Relaxed structures: GeSi3C4

In GeSi3C4, one C atom in 16 (site 4 of 4) was replaced by B, N or As. All runs used one cell of 32 atoms, in which the atoms and the lattice relaxed.

GeSi3C4 (P3m1), relaxed in PBEsol (Quantum ESPRESSO):
{"group": "P3m1", "cell": {"a": 3.115, "c": 10.197}, "sites": [["C", "1a", 0, 0, 0.0015], ["C", "1a", 0, 0, 0.4925], ["C", "1b", "1/3", "2/3", 0.7566], ["C", "1c", "2/3", "1/3", 0.2486], ["Ge", "1b", "1/3", "2/3", 0.5614], ["Si", "1a", 0, 0, 0.3087], ["Si", "1a", 0, 0, 0.816], ["Si", "1c", "2/3", "1/3", 0.0626]]}

B substituting for C (site 4 of 4) in GeSi3C4 (P3m1), 1 in 16, relaxed in PBEsol (Quantum ESPRESSO):
{"group": "P3m1", "cell": {"a": 6.247, "c": 10.276}, "sites": [["B", "1a", 0, 0, 0.0011], ["C", "1a", 0, 0, 0.5083], ["C", "1b", "1/3", "2/3", 0.7507], ["C", "1c", "2/3", "1/3", 0.2434], ["C", "3d", 0.0009, 0.5005, 0.9989], ["C", "3d", 0.1679, 0.3358, 0.2465], ["C", "3d", 0.3364, 0.1682, 0.7495], ["C", "3d", 0.5002, 0.0003, 0.5077], ["Ge", "1c", "2/3", "1/3", 0.4383], ["Ge", "3d", 0.1672, 0.3344, 0.4392], ["Si", "1a", 0, 0, 0.1891], ["Si", "1a", 0, 0, 0.6917], ["Si", "1b", "1/3", "2/3", 0.9363], ["Si", "3d", 0.0005, 0.5003, 0.1845], ["Si", "3d", 0.3396, 0.1698, 0.9339], ["Si", "3d", 0.5001, 0.0002, 0.6896]]}

N substituting for C (site 4 of 4) in GeSi3C4 (P3m1), 1 in 16, relaxed in PBEsol (Quantum ESPRESSO):
{"group": "P3m1", "cell": {"a": 6.226, "c": 10.162}, "sites": [["C", "1a", 0, 0, 0.5072], ["C", "1b", "1/3", "2/3", 0.7528], ["C", "1c", "2/3", "1/3", 0.2428], ["C", "3d", 0.0001, 0.5001, 0.5074], ["C", "3d", 0.0007, 0.5003, 0.9989], ["C", "3d", 0.1659, 0.3317, 0.2416], ["C", "3d", 0.3318, 0.1659, 0.7526], ["Ge", "1c", "2/3", "1/3", 0.438], ["Ge", "3d", 0.1664, 0.3328, 0.4379], ["N", "1a", 0, 0, 0.9986], ["Si", "1a", 0, 0, 0.184], ["Si", "1a", 0, 0, 0.6911], ["Si", "1b", "1/3", "2/3", 0.9395], ["Si", "3d", 0.0006, 0.5003, 0.1837], ["Si", "3d", 0.0008, 0.5004, 0.6921], ["Si", "3d", 0.3421, 0.171, 0.9372]]}

As substituting for C (site 4 of 4) in GeSi3C4 (P3m1), 1 in 16, relaxed in PBEsol (Quantum ESPRESSO):
{"group": "P3m1", "cell": {"a": 6.326, "c": 10.354}, "sites": [["As", "1a", 0, 0, 0.9954], ["C", "1a", 0, 0, 0.5084], ["C", "1b", "1/3", "2/3", 0.7505], ["C", "1c", "2/3", "1/3", 0.2427], ["C", "3d", 0.0067, 0.5033, 0.0007], ["C", "3d", 0.1688, 0.3376, 0.2493], ["C", "3d", 0.3385, 0.1692, 0.7457], ["C", "3d", 0.5003, 0.0006, 0.507], ["Ge", "1c", "2/3", "1/3", 0.4381], ["Ge", "3d", 0.1679, 0.3358, 0.4419], ["Si", "1a", 0, 0, 0.2109], ["Si", "1a", 0, 0, 0.6923], ["Si", "1b", "1/3", "2/3", 0.9375], ["Si", "3d", 0.0001, 0.5001, 0.6879], ["Si", "3d", 0.0013, 0.5007, 0.1849], ["Si", "3d", 0.3881, 0.194, 0.9266]]}
